Relaxed structures: Cs4KH5

In Cs4KH5, every Cs atom was replaced by Na or Rb. Each began in the structure of Cs4KH5, and the atoms and the lattice relaxed within its symmetry.

Cs4KH5 (R-3m), relaxed in r2SCAN (our DFT code):
{"group": "R-3m", "cell": {"a": 4.39, "c": 54.475}, "sites": [["Cs", "6c", 0, 0, 0.2012], ["Cs", "6c", 0, 0, 0.3965], ["H", "3b", 0, 0, 0.5], ["H", "6c", 0, 0, 0.0976], ["H", "6c", 0, 0, 0.3052], ["K", "3a", 0, 0, 0]]}

Cs4KH5 (R-3m), relaxed in r2SCAN+SOC (our DFT code):
{"group": "R-3m", "cell": {"a": 4.389, "c": 54.463}, "sites": [["Cs", "6c", 0, 0, 0.2012], ["Cs", "6c", 0, 0, 0.3965], ["H", "3b", 0, 0, 0.5], ["H", "6c", 0, 0, 0.0976], ["H", "6c", 0, 0, 0.3052], ["K", "3a", 0, 0, 0]]}

Cs4KH5 (R-3m), relaxed in SCAN+rVV10 (VASP):
{"group": "R-3m", "cell": {"a": 4.337, "c": 53.897}, "sites": [["Cs", "6c", 0, 0, 0.2013], ["Cs", "6c", 0, 0, 0.3964], ["H", "3b", 0, 0, 0.5], ["H", "6c", 0, 0, 0.0975], ["H", "6c", 0, 0, 0.3055], ["K", "3a", 0, 0, 0]]}

Cs4KH5 (R-3m), relaxed in LDA (CP2K):
{"group": "R-3m", "cell": {"a": 4.28, "c": 52.729}, "sites": [["Cs", "6c", 0, 0, 0.2025], ["Cs", "6c", 0, 0, 0.3927], ["H", "3b", 0, 0, 0.5], ["H", "6c", 0, 0, 0.0949], ["H", "6c", 0, 0, 0.3092], ["K", "3a", 0, 0, 0]]}

Na4KH5 (R-3m), relaxed in PBEsol (our DFT code):
{"group": "R-3m", "cell": {"a": 3.494, "c": 43.193}, "sites": [["H", "3b", 0, 0, 0.5], ["H", "6c", 0, 0, 0.1033], ["H", "6c", 0, 0, 0.2933], ["K", "3a", 0, 0, 0], ["Na", "6c", 0, 0, 0.1983], ["Na", "6c", 0, 0, 0.405]]}

Na4KH5 (R-3m), relaxed in r2SCAN+SOC (our DFT code):
{"group": "R-3m", "cell": {"a": 3.5, "c": 43.375}, "sites": [["H", "3b", 0, 0, 0.5], ["H", "6c", 0, 0, 0.1035], ["H", "6c", 0, 0, 0.2929], ["K", "3a", 0, 0, 0], ["Na", "6c", 0, 0, 0.1983], ["Na", "6c", 0, 0, 0.4052]]}

Na4KH5 (R-3m), relaxed in SCAN+rVV10 (VASP):
{"group": "R-3m", "cell": {"a": 3.466, "c": 43.018}, "sites": [["H", "3b", 0, 0, 0.5], ["H", "6c", 0, 0, 0.1036], ["H", "6c", 0, 0, 0.2927], ["K", "3a", 0, 0, 0], ["Na", "6c", 0, 0, 0.1981], ["Na", "6c", 0, 0, 0.4053]]}

Na4KH5 (R-3m), relaxed in LDA (CP2K):
{"group": "R-3m", "cell": {"a": 3.386, "c": 42.132}, "sites": [["H", "3b", 0, 0, 0.5], ["H", "6c", 0, 0, 0.1033], ["H", "6c", 0, 0, 0.2932], ["K", "3a", 0, 0, 0], ["Na", "6c", 0, 0, 0.1984], ["Na", "6c", 0, 0, 0.4049]]}

Rb4KH5 (R-3m), relaxed in r2SCAN+SOC (our DFT code):
{"group": "R-3m", "cell": {"a": 4.194, "c": 51.478}, "sites": [["H", "3b", 0, 0, 0.5], ["H", "6c", 0, 0, 0.0988], ["H", "6c", 0, 0, 0.3026], ["K", "3a", 0, 0, 0], ["Rb", "6c", 0, 0, 0.2006], ["Rb", "6c", 0, 0, 0.3982]]}

Rb4KH5 (R-3m), relaxed in SCAN+rVV10 (VASP):
{"group": "R-3m", "cell": {"a": 4.15, "c": 50.999}, "sites": [["H", "3b", 0, 0, 0.5], ["H", "6c", 0, 0, 0.0988], ["H", "6c", 0, 0, 0.3026], ["K", "3a", 0, 0, 0], ["Rb", "6c", 0, 0, 0.2006], ["Rb", "6c", 0, 0, 0.3983]]}

Rb4KH5 (R-3m), relaxed in LDA (CP2K):
{"group": "R-3m", "cell": {"a": 4.0, "c": 48.92}, "sites": [["H", "3b", 0, 0, 0.5], ["H", "6c", 0, 0, 0.0985], ["H", "6c", 0, 0, 0.3034], ["K", "3a", 0, 0, 0], ["Rb", "6c", 0, 0, 0.2007], ["Rb", "6c", 0, 0, 0.3977]]}

Rb4KH5 (R-3m), held on the lattice of Cs4KH5, relaxed in r2SCAN (our DFT code):
{"group": "R-3m", "cell": {"a": 4.39, "c": 54.471}, "sites": [["H", "3b", 0, 0, 0.5], ["H", "6c", 0, 0, 0.099], ["H", "6c", 0, 0, 0.3021], ["K", "3a", 0, 0, 0], ["Rb", "6c", 0, 0, 0.2005], ["Rb", "6c", 0, 0, 0.3985]]}

Rb4KH5 (R-3m), held on the lattice of Cs4KH5, relaxed in PBEsol (our DFT code):
{"group": "R-3m", "cell": {"a": 4.319, "c": 53.377}, "sites": [["H", "3b", 0, 0, 0.5], ["H", "6c", 0, 0, 0.099], ["H", "6c", 0, 0, 0.3021], ["K", "3a", 0, 0, 0], ["Rb", "6c", 0, 0, 0.2005], ["Rb", "6c", 0, 0, 0.3985]]}

Rb4KH5 (R-3m), held on the lattice of Cs4KH5, relaxed in r2SCAN+SOC (our DFT code):
{"group": "R-3m", "cell": {"a": 4.389, "c": 54.462}, "sites": [["H", "3b", 0, 0, 0.5], ["H", "6c", 0, 0, 0.099], ["H", "6c", 0, 0, 0.3021], ["K", "3a", 0, 0, 0], ["Rb", "6c", 0, 0, 0.2005], ["Rb", "6c", 0, 0, 0.3985]]}

Rb4KH5 (R-3m), held on the lattice of Cs4KH5, relaxed in SCAN+rVV10 (VASP):
{"group": "R-3m", "cell": {"a": 4.337, "c": 53.897}, "sites": [["H", "3b", 0, 0, 0.5], ["H", "6c", 0, 0, 0.0988], ["H", "6c", 0, 0, 0.3024], ["K", "3a", 0, 0, 0], ["Rb", "6c", 0, 0, 0.2006], ["Rb", "6c", 0, 0, 0.3982]]}

Rb4KH5 (R-3m), held on the lattice of Cs4KH5, relaxed in LDA (CP2K):
{"group": "R-3m", "cell": {"a": 4.28, "c": 52.741}, "sites": [["H", "3b", 0, 0, 0.5], ["H", "6c", 0, 0, 0.0988], ["H", "6c", 0, 0, 0.3026], ["K", "3a", 0, 0, 0], ["Rb", "6c", 0, 0, 0.2006], ["Rb", "6c", 0, 0, 0.3983]]}
